Computed properties of MnFe7 (Fm-3m)

This crystal was derived from Fe (Fm-3m) by replacing 12.5% of the Fe by Co in an ordered pattern, then replacing Co by Mn.

How was it computed?
Our DFT code relaxed the cell in r2SCAN, with our DFT code's soft PAW datasets, plane waves to 500 eV, Gaussian smearing of 0.1 eV. A copy was also relaxed with the hybrid HSE06 (our DFT code).

Computing times, on virtual CPUs of a shared Intel Xeon server
Method | k-points | One run
r2SCAN (our DFT code) | 9×9×9 | 2.6 min on 1 CPU
r2SCAN (GPAW) | 9×9×9 | not given
OFR2 (VASP) | 9×9×9 | not given
r2SCAN+rVV10 (our DFT code) | 9×9×9 | 80 s on 1 CPU
HSE06 (our DFT code) | 7×7×7 | 92 s on 12 CPUs
HSE12s (our DFT code) | 7×7×7 | 1.7 min on 12 CPUs
PBEsol+DMFT (w2dynamics) | 14×14×14 | not given
One run is the wall time to compute the 8-atom cell from scratch, at fixed geometry with those k-points, plus any analysis of its bands, orbitals and charges, which differs between methods. DMFT's k-points and times are for primitive cells, which can have fewer atoms, and one run covers its bands and all the iterations of its loop.

r2SCAN tends to overstate a metal's moments. The formation energy's elemental references include antiferromagnetic fcc Mn. HSE06 tends to make a metal's bands too wide and its moments too large, so a GGA is often nearer to measurement. The density of states is a broadened average over interpolated bands, and can be 20% or more from the value at the Fermi level itself. Bulk MnFe7 was computed with parallel spins. At its relaxed geometry under PBEsol, one antiparallel start ends about 40 meV per magnetic atom higher, and no other order was tried. That test may not hold for r2SCAN, which finds much larger moments. A review of the runs doubts the density of states from r2SCAN (our DFT code) and r2SCAN+rVV10 (our DFT code), as the average over energy may be far from the value at the Fermi level itself, and can even change the other way.

What does the calculation predict?
Formation energy (eV/atom): r2SCAN gives 0.117, HSE06 gives 0.075
Spin moment per atom (μB): r2SCAN gives 2.92, HSE06 gives 3.18
Volume per atom (Å³): r2SCAN gives 12.46, HSE06 gives 13.21
Density of states at E_F (states/eV per atom): r2SCAN gives 0.74, HSE06 gives 0.49

It has no band gap in r2SCAN, and the states at the Fermi level are mainly Fe d. It has none in HSE06 or HSE12s either. rVV10 in the program VASP disagrees on the density of states at E_F, giving 1.61 states/eV per atom. PBEsol+SOC in the program VASP disagrees on the density of states at E_F, giving 1.26 states/eV per atom. Dynamical mean-field theory (PBEsol+DMFT in w2dynamics; U = 6.6 eV and J = 0.82 eV on Fe d; U = 6 eV and J = 0.76 eV on Mn d) describes the paramagnet at 600 K. Such results depend on U and J. The paramagnet is a metal whose carriers scatter off the localised d electrons of Mn, so no mass enhancement is given. It has unscreened d moments of up to 2.9 μB.

What is known of its stability?
At 0 K, the machine-learned potential SevenNet-l3i5 finds it unstable, with imaginary vibration at the zone centre (down to 118i cm⁻¹). In r2SCAN it is unstable against its elements.

Where are the atoms?
The crystal is cubic (Fm-3m). Its primitive cell in JSON:
{"lattice_angstrom": [[0.0, 3.6805, 3.6805], [3.6805, 0.0, 3.6805], [3.6805, 3.6805, 0.0]], "species": ["Mn", "Fe", "Fe", "Fe", "Fe", "Fe", "Fe", "Fe"], "fractional": [[0.0, 0.0, 0.0], [0.0, 0.0, 0.5], [0.0, 0.5, 0.0], [0.0, 0.5, 0.5], [0.5, 0.0, 0.0], [0.5, 0.0, 0.5], [0.5, 0.5, 0.0], [0.5, 0.5, 0.5]]}